Triclinic Sb2Ga3AlP6 from first principles

Sb2Ga3AlP6 was built from In2Ga3AlP6 (Cm; itself made from InP by substitution) by replacing In by Sb.

We optimised the atoms and lattice with plane-wave PBE in VASP. We then ran the hybrid HSE06@PBE (GPAW) on the result. For comparison we relaxed it with the machine-learned potential PET-OMat-S.

Computing times, on virtual CPUs of a shared server
Method | k-points | One run
PBE (VASP) | 8×5×8 | not given
r2SCAN (VASP) | 8×5×8 | not given
HSE06@PBE (GPAW) | 4×3×4 | 4.4 min on 8 CPUs
PET-OMat-S | n/a | under 1 s on 1 CPU
One run is the wall time to compute the 12-atom cell from scratch, at fixed geometry with those k-points, plus any analysis of its bands, orbitals and charges, which differs between methods.

An atom moved by 0.8 Å as the cell relaxed, so its bonds may not be those that it was built with. The cell's proportions changed by 27% as it relaxed. The HSE06@PBE k-mesh misses a band edge, which was reached by a step of 0.50 eV along the PBE bands. The formation energy's elemental references include orthorhombic P.

The crystal is triclinic (P1). Its primitive cell in fractional coordinates:
a, b, c = 3.943, 6.756, 11.017 Å; α, β, γ = 101.46°, 111.22°, 90.99°
Al 0.2712 0.8011 0.3285
P 0.789 0.9023 0.7544
P 0.2703 0.4268 0.7707
P 0.2531 0.5469 0.4553
P 0.1039 0.6891 0.0892
P 0.8632 0.9906 0.411
P 0.6334 0.1795 0.07
Ga 0.0523 0.9854 0.994
Ga 0.5211 0.4974 0.0077
Ga 0.1931 0.7112 0.6626
Sb 0.639 0.2131 0.6416
Sb 0.6606 0.3066 0.3151

Property | Method and value
Band gap (eV) | PBE gives 0.04, HSE06@PBE gives 0.45
Formation energy (eV/atom) | PBE gives −0.165, PET-OMat-S gives −0.171
Volume per atom (Å³) | PBE gives 22.24, PET-OMat-S gives 22.24
Bulk modulus (GPa) | PET-OMat-S gives 56

At 0 K, PET-OMat-S finds no imaginary vibration in a supercell of 48 atoms.